CoZn2Te3 (Imm2)

CoZn2Te3 was built from MnZn2Te3 (Imm2; itself made from ZnTe by substitution) by replacing Mn by Co.

Structure relaxed by PBE in the program VASP. Relaxed separately: the machine-learned potential MACE-MPA-0.

Computing times, on virtual CPUs of a shared server
Method | k-points | One run
PBE (VASP) | 8×8×8 | 3.1 min on 8 CPUs
MACE-MPA-0 | n/a | under 1 s on 1 CPU
One run is the wall time to compute the 6-atom cell from scratch, at fixed geometry with those k-points, plus any analysis of its bands, orbitals and charges, which differs between methods.

The density of states is a broadened average over interpolated bands, and can be 20% or more from the value at the Fermi level itself. The spins were started parallel, and another order may lie lower.

The crystal is orthorhombic (Imm2). Its primitive cell in POSCAR format:
CoZn2Te3
1.0
-4.3178 0 0
0 0 -6.0733
2.1589 -6.4562 -3.0366
Co Zn Te
1 2 3
Direct
0 0.4955 0
0.3341 0.1672 0.6682
0.6659 0.8354 0.3318
0.5 0.2661 0
0.8391 0.9038 0.6782
0.1609 0.5821 0.3218

Property | Method and value
Formation energy (eV/atom) | PBE gives −0.209, MACE-MPA-0 gives −0.241
Spin moment per atom (μB) | PBE gives 0.43
Volume per atom (Å³) | PBE gives 28.22, MACE-MPA-0 gives 28.16
Bulk modulus (GPa) | MACE-MPA-0 gives 43
Density of states at E_F (states/eV per atom) | PBE gives 0.35

It has no band gap in PBE, and the states at the Fermi level are mainly Co d and Te p.

At 0 K, MACE-MPA-0 finds no imaginary vibration in a supercell of 24 atoms.